Relaxed structures: LaYPd6

One point defect at a time was put into LaYPd6: Y vacancy; Pd vacancy (next to 8 Pd and 4 Y); Y-on-Pd antisite (next to 8 Pd and 4 Y). The perfect cell has 32 atoms. Its lattice was held, and the atoms relaxed.

A neutral Y vacancy in LaYPd6 (P4/mmm), 32-atom cell, relaxed in r2SCAN (VASP):
{"group": "I4/mmm", "cell": {"a": 8.321, "c": 16.535}, "sites": [["La", "4d", 0, 0.5, 0.25], ["La", "4e", 0, 0, 0.2457], ["Pd", "8f", 0.25, 0.25, 0.25], ["Pd", "8h", 0.2483, 0.2483, 0], ["Pd", "16n", 0, 0.2436, 0.1166], ["Pd", "16n", 0, 0.2492, 0.3775], ["Y", "2b", 0, 0, 0.5], ["Y", "4c", 0, 0.5, 0]]}

A neutral Y vacancy in LaYPd6 (P4/mmm), 32-atom cell, relaxed in PBEsol (VASP):
{"group": "I4/mmm", "cell": {"a": 8.225, "c": 16.347}, "sites": [["La", "4d", 0, 0.5, 0.25], ["La", "4e", 0, 0, 0.2464], ["Pd", "8f", 0.25, 0.25, 0.25], ["Pd", "8h", 0.2474, 0.2474, 0], ["Pd", "16n", 0, 0.2431, 0.1169], ["Pd", "16n", 0, 0.2495, 0.3774], ["Y", "2b", 0, 0, 0.5], ["Y", "4c", 0, 0.5, 0]]}

A neutral Pd vacancy (next to 8 Pd and 4 Y) in LaYPd6 (P4/mmm), 32-atom cell, relaxed in r2SCAN (VASP):
{"group": "I4/mmm", "cell": {"a": 8.321, "c": 16.535}, "sites": [["La", "8f", 0.25, 0.25, 0.25], ["Pd", "2a", 0, 0, 0], ["Pd", "4c", 0, 0.5, 0], ["Pd", "4d", 0, 0.5, 0.25], ["Pd", "4e", 0, 0, 0.2509], ["Pd", "16n", 0, 0.2491, 0.3779], ["Pd", "16n", 0, 0.2501, 0.1208], ["Y", "8h", 0.2466, 0.2466, 0.5]]}

A neutral Pd vacancy (next to 8 Pd and 4 Y) in LaYPd6 (P4/mmm), 32-atom cell, relaxed in PBEsol (VASP):
{"group": "I4/mmm", "cell": {"a": 8.225, "c": 16.347}, "sites": [["La", "8f", 0.25, 0.25, 0.25], ["Pd", "2a", 0, 0, 0], ["Pd", "4c", 0, 0.5, 0], ["Pd", "4d", 0, 0.5, 0.25], ["Pd", "4e", 0, 0, 0.2506], ["Pd", "16n", 0, 0.2495, 0.3772], ["Pd", "16n", 0, 0.2501, 0.1211], ["Y", "8h", 0.2461, 0.2461, 0.5]]}

A neutral Y-on-Pd antisite (next to 8 Pd and 4 Y) in LaYPd6 (P4/mmm), 32-atom cell, relaxed in r2SCAN (VASP):
{"group": "I4/mmm", "cell": {"a": 8.321, "c": 16.535}, "sites": [["La", "8f", 0.25, 0.25, 0.25], ["Pd", "2a", 0, 0, 0], ["Pd", "4c", 0, 0.5, 0], ["Pd", "4d", 0, 0.5, 0.25], ["Pd", "4e", 0, 0, 0.2581], ["Pd", "16n", 0, 0.2486, 0.1251], ["Pd", "16n", 0, 0.257, 0.3822], ["Y", "2b", 0, 0, 0.5], ["Y", "8h", 0.2318, 0.2318, 0]]}

A neutral Y-on-Pd antisite (next to 8 Pd and 4 Y) in LaYPd6 (P4/mmm), 32-atom cell, relaxed in PBEsol (VASP):
{"group": "I4/mmm", "cell": {"a": 8.225, "c": 16.347}, "sites": [["La", "8f", 0.25, 0.25, 0.25], ["Pd", "2a", 0, 0, 0], ["Pd", "4c", 0, 0.5, 0], ["Pd", "4d", 0, 0.5, 0.25], ["Pd", "4e", 0, 0, 0.2575], ["Pd", "16n", 0, 0.2486, 0.1252], ["Pd", "16n", 0, 0.2569, 0.3814], ["Y", "2b", 0, 0, 0.5], ["Y", "8h", 0.2325, 0.2325, 0]]}
